Relaxed structures: WN

In WN, one W atom in 18 was replaced by Nb, Mo or Ta. All runs used one cell of 36 atoms, in which the atoms and the lattice relaxed.

Nb substituting for W in WN (P-6m2), 1 in 18, relaxed in PBE (Quantum ESPRESSO):
{"group": "R3m", "cell": {"a": 8.624, "c": 17.397}, "sites": [["N", "9b", 0.221, 0.4421, 0.6674], ["N", "9b", 0.2211, 0.4422, 0.5001], ["N", "9b", 0.2216, 0.1108, 0.6676], ["N", "9b", 0.2218, 0.1109, 0.4988], ["N", "9b", 0.2221, 0.111, 0.1665], ["N", "9b", 0.2222, 0.4444, 0.9994], ["Nb", "3a", 0, 0, 0.9168], ["W", "3a", 0, 0, 0.0833], ["W", "3a", 0, 0, 0.25], ["W", "3a", 0, 0, 0.4163], ["W", "3a", 0, 0, 0.5834], ["W", "3a", 0, 0, 0.7504], ["W", "18c", 0.0002, 0.3334, 0.0834], ["W", "18c", 0.002, 0.3341, 0.25]]}

Mo substituting for W in WN (P-6m2), 1 in 18, relaxed in PBE (Quantum ESPRESSO):
{"group": "R3m", "cell": {"a": 8.612, "c": 17.393}, "sites": [["Mo", "3a", 0, 0, 0.9175], ["N", "9b", 0.2211, 0.4422, 0.6687], ["N", "9b", 0.2211, 0.4423, 0.4978], ["N", "9b", 0.2219, 0.1109, 0.5001], ["N", "9b", 0.222, 0.444, 0.9998], ["N", "9b", 0.222, 0.111, 0.6664], ["N", "9b", 0.2221, 0.4443, 0.8339], ["W", "3a", 0, 0, 0.0828], ["W", "3a", 0, 0, 0.2499], ["W", "3a", 0, 0, 0.4165], ["W", "3a", 0, 0, 0.5838], ["W", "3a", 0, 0, 0.7513], ["W", "18c", 0.0002, 0.3341, 0.0832], ["W", "18c", 0.0011, 0.3337, 0.5832]]}

Ta substituting for W in WN (P-6m2), 1 in 18, relaxed in PBE (Quantum ESPRESSO):
{"group": "R3m", "cell": {"a": 8.622, "c": 17.41}, "sites": [["N", "9b", 0.2218, 0.4436, 0.6662], ["N", "9b", 0.2218, 0.4437, 0.5012], ["N", "9b", 0.2219, 0.1109, 0.1662], ["N", "9b", 0.2219, 0.1109, 0.6679], ["N", "9b", 0.2219, 0.111, 0.4988], ["N", "9b", 0.222, 0.111, 0.3329], ["Ta", "3a", 0, 0, 0.9167], ["W", "3a", 0, 0, 0.0835], ["W", "3a", 0, 0, 0.2501], ["W", "3a", 0, 0, 0.4163], ["W", "3a", 0, 0, 0.5832], ["W", "3a", 0, 0, 0.7497], ["W", "18c", 0.0002, 0.3338, 0.7501], ["W", "18c", 0.0023, 0.3335, 0.2501]]}
